Relaxed structures from a DFT study of In on C's site in C (Fd-3m)

They can include metastable forms and reference structures, such as a clean host or a free molecule. Learned potentials proposed many of the starting structures, and made any amorphous part.

A periodic cell (C279In, charge +2, atomic moments summing to 0.8 μB), relaxed in r2SCAN:
280
Lattice="0 -7.1195 10.6792 -7.1195 -10.6792 0 10.6792 0 -7.1195" pbc="T T T"
In 4.013 -10.223 -6.683
C 9.294 -1.382 -6.69
C 4.893 -7.548 -5.787
C 6.677 -5.78 -5.785
C 8.451 -4.008 -5.784
C 8.435 -0.443 -5.785
C 2.892 -9.135 -5.565
C 5.785 -6.669 -4.893
C 7.564 -4.894 -4.893
C 5.781 -3.115 -4.894
C 9.343 -3.119 -4.893
C 7.558 -1.338 -4.893
C 2.169 -10.215 -4.841
C 3.987 -8.408 -4.847
C 3.115 -11.121 -3.986
C 1.287 -9.335 -3.955
C 4.892 -9.346 -3.987
C 6.673 -7.564 -4.006
C 3.104 -7.521 -3.959
C 4.894 -5.777 -4.001
C 6.675 -4.002 -4.005
C 4.894 -2.224 -4.004
C 8.455 -2.224 -4.005
C 6.671 -0.445 -4.001
C 2.222 -12.015 -3.109
C 0.423 -10.234 -3.091
C 4.002 -10.232 -3.104
C 5.784 -8.452 -3.111
C 2.213 -8.445 -3.092
C 0.444 -6.67 -3.111
C 4.003 -6.653 -3.095
C 7.563 -6.674 -3.117
C 2.226 -4.889 -3.11
C 5.785 -4.89 -3.115
C 4.005 -3.113 -3.113
C 7.565 -3.114 -3.115
C 5.785 -1.337 -3.114
C 3.115 -12.907 -2.221
C -2.218 -11.124 -2.227
C 1.331 -11.124 -2.216
C 4.897 -11.124 -2.219
C -0.454 -9.341 -2.21
C 3.11 -9.341 -2.214
C 1.33 -7.557 -2.21
C 4.89 -7.56 -2.221
C -0.442 -5.782 -2.223
C 3.114 -5.773 -2.211
C 6.673 -5.783 -2.228
C 1.336 -4.006 -2.225
C 4.896 -4.002 -2.223
C 8.455 -4.004 -2.228
C 3.116 -2.223 -2.223
C 6.678 -2.224 -2.225
C 2.223 -13.795 -1.335
C 0.446 -12.016 -1.331
C 4.003 -12.011 -1.337
C -1.335 -10.234 -1.329
C 2.221 -10.233 -1.329
C 5.784 -10.232 -1.333
C 0.442 -8.452 -1.326
C 4.001 -8.452 -1.331
C 7.56 -8.454 -1.34
C -3.093 -8.444 -1.344
C -1.328 -6.67 -1.334
C 2.224 -6.669 -1.326
C 5.779 -6.673 -1.339
C 0.448 -4.895 -1.333
C 4.006 -4.889 -1.329
C 7.565 -4.894 -1.34
C 2.228 -3.117 -1.334
C 5.79 -3.115 -1.336
C 4.013 -1.337 -1.336
C 3.116 -14.682 -0.45
C 4.898 -12.895 -0.455
C 6.662 -7.566 -0.457
C -3.956 -7.518 -0.456
C 8.451 -5.786 -0.454
C 1.336 -12.905 -0.443
C -3.982 -11.121 -0.443
C -0.442 -11.124 -0.441
C 3.114 -11.123 -0.444
C -2.216 -9.34 -0.443
C 1.334 -9.343 -0.439
C 4.89 -9.345 -0.445
C -0.442 -7.561 -0.44
C 3.113 -7.563 -0.44
C -2.213 -5.774 -0.447
C 1.336 -5.783 -0.439
C 4.894 -5.785 -0.444
C -0.444 -4.009 -0.446
C 3.12 -4.007 -0.44
C 6.678 -4.007 -0.446
C 1.335 -2.24 -0.441
C 4.905 -2.228 -0.444
C 0.448 -13.796 0.445
C 4.004 -13.776 0.425
C -1.328 -12.017 0.447
C 2.224 -12.012 0.445
C 5.784 -12.01 0.441
C -3.102 -10.234 0.447
C 0.446 -10.234 0.448
C 4.001 -10.234 0.445
C -1.33 -8.452 0.449
C 2.225 -8.454 0.448
C 5.777 -8.456 0.44
C -4.845 -8.406 0.428
C -3.093 -6.654 0.446
C 0.447 -6.674 0.45
C 4.004 -6.675 0.446
C 7.545 -6.676 0.422
C -1.331 -4.892 0.447
C 2.228 -4.897 0.449
C 5.789 -4.9 0.443
C 9.342 -4.895 0.438
C 0.447 -3.124 0.446
C 4.028 -3.133 0.447
C 2.274 -1.38 0.463
C 1.337 -14.686 1.335
C -3.956 -12.949 1.348
C -0.439 -12.907 1.337
C 3.115 -12.9 1.331
C -2.212 -11.127 1.339
C 1.336 -11.123 1.335
C 4.891 -11.124 1.332
C 6.662 -9.351 1.327
C -3.984 -9.346 1.334
C -0.441 -9.343 1.337
C 3.114 -9.344 1.336
C -2.217 -7.56 1.336
C 1.337 -7.564 1.337
C 4.891 -7.567 1.334
C 8.409 -7.577 1.289
C -0.442 -5.784 1.337
C 3.117 -5.788 1.338
C 6.672 -5.789 1.33
C 10.237 -5.787 1.315
C 1.339 -4.013 1.34
C 4.908 -4.018 1.337
C -0.443 -2.241 1.333
C -5.565 -11.34 1.553
C 4.021 -15.53 2.178
C -1.329 -13.799 2.224
C 2.223 -13.79 2.223
C -3.093 -12.023 2.234
C 0.447 -12.012 2.224
C 4.002 -12.012 2.222
C -1.329 -10.233 2.227
C 2.225 -10.234 2.225
C 5.777 -10.238 2.222
C -3.109 -8.452 2.227
C 0.447 -8.454 2.226
C 4.003 -8.456 2.224
C 7.543 -8.465 2.214
C -1.331 -6.674 2.227
C 2.226 -6.677 2.226
C 5.782 -6.678 2.222
C 9.295 -6.69 2.176
C 0.447 -4.898 2.229
C 4.01 -4.902 2.226
C 7.561 -4.895 2.221
C 2.236 -3.135 2.235
C -6.659 -12.058 2.271
C -4.846 -10.25 2.273
C 1.317 -16.467 3.115
C -0.446 -14.684 3.115
C 3.117 -14.668 3.117
C -2.211 -12.91 3.12
C 1.333 -12.899 3.115
C 4.894 -12.898 3.111
C -0.441 -11.123 3.115
C 3.115 -11.123 3.114
C 6.663 -11.133 3.111
C 8.408 -9.389 3.104
C -2.217 -9.344 3.118
C 1.337 -9.344 3.114
C 4.891 -9.346 3.113
C -0.442 -7.564 3.115
C 3.115 -7.566 3.114
C 6.666 -7.569 3.111
C -2.225 -5.785 3.114
C 1.337 -5.788 3.116
C 4.897 -5.79 3.115
C -0.444 -4.01 3.118
C 3.124 -4.017 3.121
C -5.772 -12.947 3.158
C -3.958 -11.136 3.16
C -1.335 -15.575 4.002
C 2.174 -15.527 4.02
C -3.11 -13.797 4.006
C 0.427 -13.776 4.003
C 4.003 -13.784 4.005
C -4.885 -12.022 4.024
C -1.333 -12.011 4.007
C 2.224 -12.01 4.004
C 5.779 -12.016 4.005
C 7.543 -10.255 4.005
C -3.096 -10.233 4.022
C 0.447 -10.233 4.003
C 4.003 -10.234 4.004
C -1.331 -8.453 4.003
C 2.226 -8.455 4.003
C 5.78 -8.458 4.003
C 0.446 -6.676 4.004
C 4.006 -6.678 4.003
C 7.554 -6.676 4.003
C -1.336 -4.898 4.005
C 2.228 -4.902 4.007
C 0.445 -3.134 4.023
C -0.449 -16.462 4.894
C -2.221 -14.685 4.893
C 1.293 -14.642 4.906
C -3.996 -12.909 4.902
C -0.451 -12.897 4.895
C 3.112 -12.894 4.898
C -2.215 -11.125 4.903
C 1.336 -11.122 4.893
C 4.892 -11.123 4.895
C -4.004 -9.344 4.896
C -0.443 -9.345 4.891
C 3.116 -9.344 4.892
C 6.668 -9.349 4.895
C -2.226 -7.565 4.89
C 1.337 -7.565 4.892
C 4.896 -7.566 4.892
C -0.444 -5.787 4.892
C 3.119 -5.788 4.893
C 1.339 -4.016 4.902
C -3.109 -15.575 5.778
C 0.426 -15.565 5.794
C -4.891 -13.795 5.784
C -1.338 -13.791 5.784
C 2.217 -13.774 5.794
C -3.111 -12.015 5.788
C 0.443 -12.013 5.781
C 4.003 -12.009 5.788
C -1.331 -10.237 5.783
C 2.227 -10.233 5.781
C 0.447 -8.456 5.779
C 4.006 -8.456 5.781
C -1.337 -6.676 5.778
C 2.229 -6.678 5.78
C 5.788 -6.676 5.78
C 0.445 -4.899 5.785
C -2.212 -16.462 6.663
C -3.996 -14.681 6.664
C -0.451 -14.677 6.68
C -2.223 -12.904 6.674
C 1.332 -12.894 6.681
C -4.005 -11.124 6.672
C -0.444 -11.132 6.666
C 3.114 -11.12 6.677
C -2.23 -9.349 6.663
C 1.337 -9.347 6.667
C -0.447 -7.568 6.663
C 3.121 -7.565 6.668
C 1.34 -5.785 6.666
C -3.091 -17.355 7.542
C -4.883 -15.567 7.544
C 0.447 -10.251 7.547
C -1.344 -8.463 7.543
C -1.333 -15.571 7.565
C -3.112 -13.793 7.563
C -1.335 -12.018 7.561
C -3.118 -10.236 7.56
C 2.228 -8.456 7.559
C 0.445 -6.676 7.552
C -3.952 -16.454 8.405
C -5.771 -14.641 8.409
C -4 -12.895 8.447
C -2.229 -11.132 8.447
C -0.456 -9.387 8.41
C 1.336 -7.561 8.435
C -2.212 -14.676 8.451
C -4.84 -17.336 9.291
C -4.886 -13.776 9.335
C -3.115 -12.014 9.342
C -1.344 -10.252 9.336
C 0.431 -8.498 9.299
C -5.552 -16.243 10.006
C -0.667 -7.783 10.017

A periodic cell (C127In, charge +2, net moment 1 μB), relaxed in HSE06:
128
Lattice="7.1195 -7.1195 0 7.1195 0 7.1195 0 -7.1195 7.1195" pbc="T T T"
C 4.858 -3.971 1.337
C 3.148 -2.256 1.336
C 6.438 -5.564 1.544
C 1.536 -0.647 1.537
C 3.992 -4.891 2.226
C 2.228 -3.127 2.227
C 7.592 -8.504 2.276
C 5.744 -6.663 2.265
C 6.683 -7.566 3.128
C 4.861 -5.78 3.145
C 8.46 -5.795 3.127
C 3.112 -4.007 3.111
C 6.658 -3.98 3.139
C 1.336 -2.259 3.147
C 4.894 -2.226 3.11
C 3.149 -0.451 3.146
C 7.564 -10.236 4.002
C 5.784 -8.456 4.006
C 9.349 -8.461 4.015
C 4.005 -6.68 4.002
C 7.566 -6.677 4.013
C 2.227 -4.892 3.991
C 5.78 -4.895 4.015
C 4.005 -3.117 4.003
C 6.677 -9.344 4.894
C 4.899 -7.565 4.895
C 8.458 -7.568 4.899
C 3.149 -5.781 4.859
C 6.677 -5.786 4.899
C 10.234 -5.786 4.894
C 1.337 -3.973 4.858
C 4.894 -4.009 4.892
C 8.456 -4.007 4.895
C 6.653 -2.256 4.86
C 3.112 -2.228 4.892
C 4.856 -0.457 4.854
C 7.578 -11.968 5.736
C 2.27 -6.659 5.741
C 5.782 -10.23 5.78
C 9.346 -10.226 5.778
C 4.008 -8.455 5.782
C 7.563 -8.454 5.784
C 11.112 -8.459 5.777
C 5.787 -6.676 5.785
C 9.342 -6.675 5.784
C 4.017 -4.894 5.779
C 7.565 -4.896 5.785
C 5.781 -3.127 5.781
C 1.549 -5.561 6.44
C 6.439 -0.654 6.442
C 6.677 -11.108 6.673
C 4.898 -9.343 6.674
C 8.456 -9.34 6.671
C 3.132 -7.565 6.679
C 6.677 -7.565 6.673
C 10.228 -7.566 6.671
C 4.902 -5.785 6.673
C 8.455 -5.786 6.673
C 11.994 -5.784 6.673
C 3.144 -3.979 6.661
C 6.677 -4.01 6.673
C 10.232 -4.005 6.673
C 4.86 -2.259 6.655
C 8.459 -2.237 6.683
In 7.575 -13.79 7.561
C 5.737 -11.969 7.573
C 9.382 -11.98 7.557
C 4.004 -10.235 7.561
C 7.564 -10.226 7.561
C 11.126 -10.234 7.572
C 2.279 -8.504 7.59
C 5.786 -8.453 7.562
C 9.342 -8.454 7.562
C 12.876 -8.48 7.557
C 4.016 -6.676 7.564
C 7.564 -6.675 7.562
C 11.113 -6.674 7.561
C 5.787 -4.897 7.563
C 9.341 -4.896 7.561
C 7.565 -3.122 7.564
C 8.454 -11.111 8.447
C 11.997 -7.56 8.45
C 6.676 -9.34 8.452
C 10.233 -9.343 8.451
C 4.902 -7.566 8.454
C 8.454 -7.564 8.45
C 3.132 -5.792 8.456
C 6.677 -5.786 8.451
C 10.227 -5.784 8.452
C 4.899 -4.007 8.453
C 8.456 -4.011 8.453
C 6.685 -2.237 8.455
C 11.128 -12.014 9.343
C 5.78 -10.224 9.343
C 9.346 -10.232 9.344
C 12.903 -10.236 9.342
C 4.018 -8.46 9.347
C 7.564 -8.453 9.34
C 11.12 -8.456 9.343
C 5.786 -6.674 9.34
C 9.341 -6.675 9.339
C 7.563 -4.896 9.339
C 9.399 -13.819 9.395
C 7.566 -11.985 9.375
C 10.235 -11.125 10.232
C 8.455 -9.342 10.23
C 12.016 -9.344 10.232
C 6.675 -7.565 10.225
C 10.232 -7.564 10.229
C 4.898 -5.786 10.23
C 8.455 -5.784 10.224
C 6.677 -4.006 10.229
C 11.126 -13.79 11.124
C 9.346 -12.014 11.125
C 12.901 -12.012 11.116
C 7.576 -10.234 11.123
C 11.123 -10.233 11.122
C 5.779 -8.457 11.11
C 9.345 -8.455 11.119
C 7.563 -6.673 11.112
C 12.015 -11.123 12.011
C 10.235 -9.342 12.014
C 8.455 -7.557 11.995
C 6.677 -5.784 11.992
C 12.864 -13.8 12.862
C 11.117 -12.011 12.899
C 9.344 -10.236 12.902
C 7.566 -8.476 12.879

A periodic cell (C127In, charge +1, net moment 2 μB), relaxed in HSE06:
128
Lattice="7.1195 -7.1195 0 7.1195 0 7.1195 0 -7.1195 7.1195" pbc="T T T"
C 4.868 -3.975 1.336
C 3.146 -2.256 1.336
C 6.452 -5.57 1.55
C 1.52 -0.663 1.554
C 3.995 -4.893 2.225
C 2.228 -3.128 2.228
C 7.587 -8.514 2.283
C 5.746 -6.666 2.265
C 6.681 -7.569 3.131
C 4.867 -5.783 3.143
C 8.456 -5.792 3.128
C 3.116 -4.007 3.111
C 6.67 -3.976 3.142
C 4.897 -2.223 3.111
C 3.146 -0.447 3.145
C 1.335 -2.262 3.15
C 7.566 -10.235 4.003
C 5.782 -8.456 4.008
C 9.348 -8.46 4.016
C 4.006 -6.676 4.001
C 7.564 -6.677 4.013
C 2.228 -4.89 3.989
C 5.782 -4.893 4.014
C 4.006 -3.115 4.002
C 6.677 -9.344 4.894
C 4.896 -7.564 4.895
C 8.457 -7.566 4.9
C 3.146 -5.783 4.86
C 6.675 -5.786 4.899
C 10.235 -5.786 4.894
C 1.335 -3.968 4.854
C 4.897 -4.007 4.894
C 8.456 -4.007 4.895
C 6.67 -2.254 4.863
C 3.116 -2.223 4.894
C 4.867 -0.447 4.862
C 7.587 -11.955 5.722
C 2.267 -6.648 5.732
C 5.782 -10.23 5.781
C 9.347 -10.221 5.777
C 4.003 -8.453 5.784
C 7.563 -8.453 5.785
C 11.115 -8.457 5.779
C 5.784 -6.675 5.785
C 9.343 -6.674 5.785
C 4.015 -4.891 5.778
C 7.564 -4.897 5.785
C 5.782 -3.126 5.78
C 1.52 -5.567 6.451
C 6.452 -0.66 6.455
C 6.681 -11.108 6.668
C 4.896 -9.342 6.672
C 8.457 -9.338 6.671
C 3.122 -7.56 6.677
C 6.676 -7.564 6.673
C 10.231 -7.565 6.672
C 4.899 -5.785 6.672
C 8.455 -5.786 6.674
C 12.002 -5.787 6.674
C 3.146 -3.974 6.669
C 6.676 -4.011 6.673
C 10.235 -4.007 6.673
C 4.867 -2.255 6.669
C 8.456 -2.239 6.679
C 9.386 -11.967 7.536
In 7.586 -13.794 7.562
C 5.748 -11.975 7.57
C 4.006 -10.236 7.561
C 7.564 -10.225 7.56
C 11.125 -10.233 7.563
C 2.266 -8.502 7.588
C 5.784 -8.452 7.562
C 9.343 -8.453 7.562
C 12.867 -8.494 7.554
C 4.009 -6.675 7.562
C 7.564 -6.675 7.562
C 11.116 -6.675 7.562
C 5.784 -4.897 7.563
C 9.343 -4.897 7.562
C 7.564 -3.125 7.564
C 8.456 -11.111 8.445
C 3.122 -5.79 8.448
C 6.676 -9.339 8.451
C 10.235 -9.343 8.451
C 4.899 -7.565 8.452
C 8.455 -7.564 8.451
C 12.002 -7.563 8.451
C 6.676 -5.786 8.451
C 10.231 -5.784 8.452
C 4.896 -4.008 8.452
C 8.457 -4.011 8.454
C 6.681 -2.241 8.457
C 11.123 -12.016 9.341
C 5.782 -10.223 9.344
C 9.344 -10.232 9.341
C 12.902 -10.24 9.343
C 4.015 -8.458 9.346
C 7.565 -8.452 9.339
C 11.121 -8.456 9.343
C 5.784 -6.674 9.339
C 9.343 -6.675 9.34
C 7.563 -4.897 9.34
C 9.387 -13.821 9.392
C 7.557 -11.977 9.381
C 10.234 -11.126 10.231
C 8.456 -9.342 10.229
C 12.015 -9.345 10.232
C 6.676 -7.564 10.225
C 10.235 -7.564 10.23
C 4.896 -5.785 10.229
C 8.457 -5.783 10.225
C 6.677 -4.006 10.23
C 11.125 -13.794 11.124
C 9.345 -12.015 11.126
C 12.902 -12.013 11.116
C 7.57 -10.235 11.122
C 11.122 -10.235 11.122
C 5.782 -8.457 11.11
C 9.344 -8.454 11.118
C 7.564 -6.673 11.111
C 12.015 -11.124 12.011
C 10.234 -9.343 12.013
C 8.456 -7.557 11.996
C 6.681 -5.78 11.994
C 12.866 -13.803 12.859
C 11.121 -12.013 12.901
C 9.344 -10.237 12.902
C 7.557 -8.492 12.863

A periodic cell (C127In, net moment 1 μB), relaxed in HSE06:
128
Lattice="7.1195 -7.1195 0 7.1195 0 7.1195 0 -7.1195 7.1195" pbc="T T T"
C 4.862 -3.974 1.328
C 3.148 -2.255 1.329
C 6.444 -5.591 1.528
C 1.532 -0.647 1.539
C 3.991 -4.891 2.225
C 2.227 -3.124 2.226
C 7.594 -8.504 2.274
C 5.733 -6.658 2.266
C 6.679 -7.565 3.122
C 4.861 -5.788 3.142
C 8.456 -5.794 3.12
C 3.113 -4.005 3.11
C 6.67 -3.982 3.135
C 1.33 -2.256 3.145
C 4.897 -2.223 3.111
C 3.149 -0.441 3.144
C 7.569 -10.233 4.002
C 5.784 -8.454 4.005
C 9.347 -8.458 4.013
C 4.004 -6.672 4
C 7.563 -6.676 4.008
C 2.228 -4.889 3.991
C 5.779 -4.894 4.011
C 4.004 -3.114 4.002
C 6.676 -9.344 4.892
C 4.896 -7.564 4.892
C 8.455 -7.565 4.896
C 3.149 -5.787 4.86
C 6.675 -5.784 4.895
C 10.231 -5.784 4.891
C 1.33 -3.971 4.859
C 4.897 -4.005 4.893
C 8.454 -4.005 4.893
C 3.113 -2.222 4.893
C 6.67 -2.246 4.869
C 4.861 -0.439 4.861
C 7.594 -11.962 5.729
C 2.278 -6.64 5.731
C 5.784 -10.231 5.781
C 9.347 -10.223 5.777
C 4.006 -8.452 5.783
C 7.562 -8.453 5.783
C 11.11 -8.456 5.779
C 5.785 -6.674 5.783
C 9.339 -6.673 5.783
C 4.017 -4.89 5.777
C 7.562 -4.895 5.783
C 5.779 -3.122 5.782
C 1.532 -5.581 6.465
C 6.444 -0.637 6.476
C 6.679 -11.115 6.67
C 4.896 -9.343 6.671
C 8.455 -9.34 6.67
C 3.127 -7.56 6.674
C 6.675 -7.564 6.672
C 10.227 -7.564 6.671
C 4.901 -5.783 6.671
C 8.453 -5.784 6.672
C 11.995 -5.784 6.671
C 3.148 -3.973 6.674
C 6.675 -4.007 6.672
C 10.231 -4.003 6.672
C 4.862 -2.254 6.676
C 8.456 -2.23 6.682
C 9.397 -11.964 7.528
C 12.853 -8.496 7.546
In 7.586 -13.793 7.562
C 5.733 -11.971 7.577
C 4.004 -10.235 7.563
C 7.563 -10.228 7.559
C 11.123 -10.231 7.56
C 2.277 -8.503 7.595
C 5.785 -8.453 7.561
C 9.339 -8.453 7.562
C 4.012 -6.673 7.561
C 7.562 -6.673 7.561
C 11.111 -6.674 7.561
C 5.785 -4.894 7.562
C 9.339 -4.894 7.561
C 7.563 -3.119 7.564
C 8.456 -11.117 8.441
C 3.127 -5.787 8.449
C 6.675 -9.34 8.451
C 10.231 -9.344 8.451
C 4.901 -7.564 8.452
C 8.453 -7.563 8.451
C 11.995 -7.563 8.452
C 6.675 -5.784 8.451
C 10.227 -5.783 8.452
C 4.896 -4.004 8.452
C 8.455 -4.007 8.453
C 6.679 -2.233 8.453
C 11.126 -12.014 9.34
C 5.779 -10.225 9.341
C 9.341 -10.233 9.34
C 12.903 -10.235 9.342
C 4.017 -8.457 9.346
C 7.562 -8.453 9.34
C 11.116 -8.455 9.343
C 5.785 -6.673 9.34
C 9.339 -6.674 9.34
C 7.562 -4.894 9.34
C 9.397 -13.826 9.392
C 7.55 -11.987 9.369
C 10.233 -11.125 10.23
C 8.454 -9.343 10.23
C 12.014 -9.343 10.231
C 6.675 -7.563 10.227
C 10.231 -7.563 10.232
C 4.896 -5.783 10.231
C 8.455 -5.782 10.227
C 6.676 -4.003 10.231
C 11.123 -13.794 11.123
C 9.341 -12.014 11.122
C 12.903 -12.013 11.118
C 7.565 -10.233 11.121
C 11.121 -10.233 11.121
C 5.779 -8.453 11.112
C 9.341 -8.452 11.121
C 7.563 -6.671 11.115
C 12.014 -11.124 12.011
C 10.233 -9.342 12.013
C 8.456 -7.553 12.003
C 6.679 -5.782 12.001
C 12.852 -13.809 12.857
C 11.116 -12.012 12.9
C 9.341 -10.233 12.902
C 7.551 -8.479 12.874

A periodic cell (C127In, charge -1), relaxed in HSE06:
128
Lattice="7.1195 -7.1195 0 7.1195 0 7.1195 0 -7.1195 7.1195" pbc="T T T"
C 4.865 -3.975 1.325
C 3.146 -2.255 1.325
C 6.476 -5.588 1.53
C 1.535 -0.646 1.534
C 3.994 -4.892 2.226
C 2.227 -3.125 2.226
C 7.594 -8.5 2.268
C 5.737 -6.646 2.269
C 6.678 -7.562 3.12
C 4.865 -5.793 3.143
C 8.453 -5.787 3.121
C 3.113 -4.007 3.11
C 6.683 -3.974 3.143
C 1.329 -2.255 3.143
C 4.898 -2.223 3.11
C 3.146 -0.438 3.143
C 7.569 -10.235 4.003
C 5.786 -8.453 4.004
C 9.347 -8.458 4.012
C 4.004 -6.671 4.002
C 7.564 -6.675 4.008
C 2.227 -4.891 3.992
C 5.78 -4.892 4.013
C 4.004 -3.115 4.002
C 6.676 -9.344 4.893
C 4.896 -7.565 4.893
C 8.456 -7.565 4.896
C 3.146 -5.792 4.862
C 6.675 -5.785 4.896
C 10.235 -5.785 4.893
C 1.329 -3.975 4.862
C 4.898 -4.007 4.895
C 8.456 -4.005 4.893
C 6.683 -2.256 4.862
C 3.113 -2.223 4.894
C 4.865 -0.438 4.862
C 7.594 -11.969 5.736
C 2.271 -6.644 5.735
C 5.786 -10.233 5.784
C 9.347 -10.225 5.779
C 4.006 -8.453 5.784
C 7.564 -8.453 5.784
C 11.113 -8.458 5.779
C 5.785 -6.675 5.784
C 9.342 -6.675 5.784
C 4.014 -4.892 5.779
C 7.564 -4.896 5.784
C 5.78 -3.125 5.779
C 1.535 -5.584 6.471
C 6.476 -0.642 6.474
C 6.678 -11.117 6.675
C 4.896 -9.344 6.672
C 8.456 -9.341 6.672
C 3.124 -7.562 6.675
C 6.676 -7.564 6.673
C 10.231 -7.565 6.672
C 4.9 -5.785 6.672
C 8.455 -5.785 6.672
C 12.008 -5.787 6.675
C 3.146 -3.975 6.679
C 6.675 -4.009 6.672
C 10.235 -4.005 6.673
C 4.865 -2.256 6.68
C 8.453 -2.233 6.675
C 9.391 -11.967 7.53
C 12.856 -8.501 7.532
In 7.57 -13.794 7.562
C 5.737 -11.968 7.592
C 4.004 -10.235 7.566
C 7.564 -10.229 7.562
C 11.123 -10.234 7.558
C 2.271 -8.502 7.594
C 5.785 -8.453 7.562
C 9.342 -8.453 7.562
C 4.01 -6.675 7.562
C 7.564 -6.675 7.562
C 11.119 -6.675 7.562
C 5.785 -4.896 7.562
C 9.342 -4.896 7.562
C 7.564 -3.12 7.562
C 8.453 -11.117 8.45
C 12.008 -7.562 8.45
C 3.124 -5.787 8.45
C 6.678 -2.232 8.449
C 6.675 -9.341 8.453
C 10.235 -9.344 8.452
C 4.9 -7.565 8.452
C 8.455 -7.565 8.452
C 6.676 -5.785 8.452
C 10.232 -5.785 8.453
C 4.896 -4.005 8.452
C 8.456 -4.009 8.452
C 11.126 -12.016 9.34
C 5.78 -10.225 9.345
C 9.343 -10.233 9.34
C 12.906 -10.236 9.341
C 4.014 -8.458 9.345
C 7.564 -8.453 9.341
C 11.122 -8.453 9.341
C 5.785 -6.675 9.341
C 9.342 -6.675 9.341
C 7.564 -4.896 9.341
C 9.39 -13.826 9.389
C 7.533 -11.967 9.39
C 10.235 -11.126 10.231
C 8.456 -9.344 10.231
C 12.017 -9.343 10.231
C 6.675 -7.565 10.228
C 10.235 -7.564 10.232
C 4.896 -5.785 10.232
C 8.456 -5.785 10.228
C 6.676 -4.005 10.232
C 11.123 -13.798 11.122
C 9.343 -12.016 11.124
C 12.906 -12.016 11.12
C 7.561 -10.235 11.122
C 11.124 -10.234 11.122
C 5.78 -8.458 11.112
C 9.343 -8.453 11.12
C 7.564 -6.675 11.117
C 12.017 -11.126 12.013
C 10.235 -9.343 12.013
C 8.453 -7.562 12.004
C 6.678 -5.788 12.004
C 12.857 -13.824 12.855
C 11.122 -12.016 12.903
C 9.343 -10.236 12.904
C 7.533 -8.503 12.853

A periodic cell (C127In, charge +3), relaxed in HSE06:
128
Lattice="7.1195 -7.1195 0 7.1195 0 7.1195 0 -7.1195 7.1195" pbc="T T T"
C 4.865 -3.967 1.361
C 3.148 -2.254 1.355
C 6.442 -5.553 1.572
C 1.528 -0.672 1.578
C 3.998 -4.888 2.232
C 2.23 -3.125 2.234
C 7.586 -8.51 2.29
C 5.764 -6.668 2.262
C 6.685 -7.564 3.144
C 8.459 -5.789 3.141
C 3.116 -4 3.118
C 4.895 -2.219 3.117
C 4.865 -5.762 3.154
C 6.651 -3.969 3.152
C 1.343 -2.262 3.162
C 3.151 -0.454 3.157
C 7.564 -10.23 4.008
C 5.784 -8.453 4.015
C 9.351 -8.456 4.024
C 4.012 -6.678 4.005
C 7.568 -6.673 4.023
C 2.231 -4.885 3.992
C 5.785 -4.889 4.024
C 4.01 -3.111 4.008
C 6.679 -9.339 4.902
C 4.899 -7.56 4.902
C 8.459 -7.562 4.909
C 3.151 -5.768 4.86
C 6.679 -5.782 4.909
C 10.237 -5.782 4.903
C 1.343 -3.959 4.855
C 4.895 -4.002 4.9
C 8.46 -4.005 4.903
C 6.651 -2.253 4.864
C 3.116 -2.221 4.899
C 4.865 -0.46 4.863
C 7.586 -11.951 5.727
C 2.269 -6.65 5.739
C 5.785 -10.226 5.786
C 9.349 -10.216 5.783
C 11.118 -8.453 5.785
C 4.007 -8.45 5.789
C 7.566 -8.448 5.792
C 5.787 -6.672 5.792
C 9.346 -6.67 5.792
C 4.019 -4.888 5.784
C 7.568 -4.893 5.792
C 5.786 -3.125 5.786
C 1.528 -5.549 6.439
C 6.442 -0.669 6.445
C 6.687 -11.099 6.674
C 4.9 -9.337 6.678
C 8.459 -9.332 6.677
C 3.127 -7.554 6.682
C 6.678 -7.559 6.68
C 10.231 -7.561 6.678
C 4.902 -5.781 6.679
C 8.457 -5.782 6.681
C 12 -5.786 6.682
C 3.148 -3.968 6.662
C 6.679 -4.009 6.68
C 10.237 -4.004 6.679
C 4.865 -2.254 6.656
C 8.457 -2.239 6.687
In 7.601 -13.79 7.568
C 5.769 -11.984 7.568
C 9.384 -11.968 7.552
C 4.012 -10.234 7.559
C 7.568 -10.218 7.566
C 11.131 -10.227 7.577
C 2.265 -8.493 7.584
C 12.888 -8.477 7.568
C 5.788 -8.448 7.567
C 9.346 -8.448 7.569
C 4.014 -6.671 7.568
C 7.567 -6.671 7.568
C 11.119 -6.671 7.568
C 5.788 -4.894 7.569
C 9.346 -4.893 7.568
C 7.567 -3.123 7.57
C 8.458 -11.102 8.45
C 6.679 -9.332 8.456
C 10.237 -9.337 8.457
C 4.902 -7.56 8.458
C 8.457 -7.559 8.456
C 12 -7.555 8.455
C 3.126 -5.787 8.454
C 6.678 -5.782 8.456
C 10.231 -5.781 8.458
C 4.9 -4.004 8.458
C 8.459 -4.009 8.459
C 6.687 -2.242 8.463
C 11.126 -12.011 9.348
C 5.786 -10.217 9.35
C 9.35 -10.227 9.349
C 11.125 -8.452 9.35
C 7.568 -8.448 9.344
C 5.787 -6.67 9.344
C 9.346 -6.671 9.344
C 7.566 -4.893 9.345
C 9.388 -13.811 9.397
C 7.574 -11.985 9.376
C 12.904 -10.235 9.35
C 4.019 -8.453 9.352
C 10.237 -11.122 10.237
C 8.46 -9.337 10.233
C 12.018 -9.341 10.239
C 6.678 -7.559 10.227
C 10.237 -7.559 10.233
C 4.899 -5.781 10.234
C 8.459 -5.779 10.227
C 6.679 -4.003 10.235
C 11.131 -13.783 11.132
C 9.35 -12.01 11.133
C 12.904 -12.008 11.121
C 7.586 -10.23 11.128
C 11.126 -10.23 11.128
C 5.785 -8.452 11.113
C 9.35 -8.451 11.123
C 7.568 -6.668 11.113
C 12.019 -11.12 12.017
C 10.237 -9.339 12.018
C 8.459 -7.552 11.995
C 6.685 -5.777 11.992
C 12.884 -13.793 12.875
C 11.125 -12.008 12.906
C 9.35 -10.233 12.907
C 7.574 -8.475 12.88
